Relaxed structures: Zr4RuAlC2

Hydrostatic pressure was applied to Zr4RuAlC2. The atoms and the lattice relaxed at each pressure.

Zr4RuAlC2 (P-6m2), relaxed in PBEsol (Quantum ESPRESSO):
{"group": "P-6m2", "cell": {"a": 3.242, "c": 14.094}, "sites": [["Al", "1b", 0, 0, 0.5], ["C", "2i", "2/3", "1/3", 0.2417], ["Ru", "1c", "1/3", "2/3", 0], ["Zr", "2g", 0, 0, 0.1457], ["Zr", "2h", "1/3", "2/3", 0.3311]]}

Zr4RuAlC2 (P-6m2), at 4 GPa, relaxed in r2SCAN (VASP):
{"group": "P-6m2", "cell": {"a": 3.253, "c": 14.027}, "sites": [["Al", "1b", 0, 0, 0.5], ["C", "2i", "2/3", "1/3", 0.2426], ["Ru", "1c", "1/3", "2/3", 0], ["Zr", "2g", 0, 0, 0.1455], ["Zr", "2h", "1/3", "2/3", 0.3327]]}

Zr4RuAlC2 (P-6m2), at 4 GPa, relaxed in PBEsol (Quantum ESPRESSO):
{"group": "P-6m2", "cell": {"a": 3.214, "c": 13.984}, "sites": [["Al", "1b", 0, 0, 0.5], ["C", "2i", "2/3", "1/3", 0.2421], ["Ru", "1c", "1/3", "2/3", 0], ["Zr", "2g", 0, 0, 0.146], ["Zr", "2h", "1/3", "2/3", 0.3325]]}

Zr4RuAlC2 (P-6m2), at 8 GPa, relaxed in r2SCAN (VASP):
{"group": "P-6m2", "cell": {"a": 3.227, "c": 13.932}, "sites": [["Al", "1b", 0, 0, 0.5], ["C", "2i", "2/3", "1/3", 0.2428], ["Ru", "1c", "1/3", "2/3", 0], ["Zr", "2g", 0, 0, 0.1458], ["Zr", "2h", "1/3", "2/3", 0.3339]]}

Zr4RuAlC2 (P-6m2), at 8 GPa, relaxed in PBEsol (Quantum ESPRESSO):
{"group": "P-6m2", "cell": {"a": 3.19, "c": 13.886}, "sites": [["Al", "1b", 0, 0, 0.5], ["C", "2i", "2/3", "1/3", 0.2425], ["Ru", "1c", "1/3", "2/3", 0], ["Zr", "2g", 0, 0, 0.1463], ["Zr", "2h", "1/3", "2/3", 0.3338]]}

Zr4RuAlC2 (P-6m2), at 12 GPa, relaxed in r2SCAN (VASP):
{"group": "P-6m2", "cell": {"a": 3.203, "c": 13.839}, "sites": [["Al", "1b", 0, 0, 0.5], ["C", "2i", "2/3", "1/3", 0.2431], ["Ru", "1c", "1/3", "2/3", 0], ["Zr", "2g", 0, 0, 0.1461], ["Zr", "2h", "1/3", "2/3", 0.335]]}

Zr4RuAlC2 (P-6m2), at 12 GPa, relaxed in PBEsol (Quantum ESPRESSO):
{"group": "P-6m2", "cell": {"a": 3.167, "c": 13.799}, "sites": [["Al", "1b", 0, 0, 0.5], ["C", "2i", "2/3", "1/3", 0.2428], ["Ru", "1c", "1/3", "2/3", 0], ["Zr", "2g", 0, 0, 0.1464], ["Zr", "2h", "1/3", "2/3", 0.3348]]}
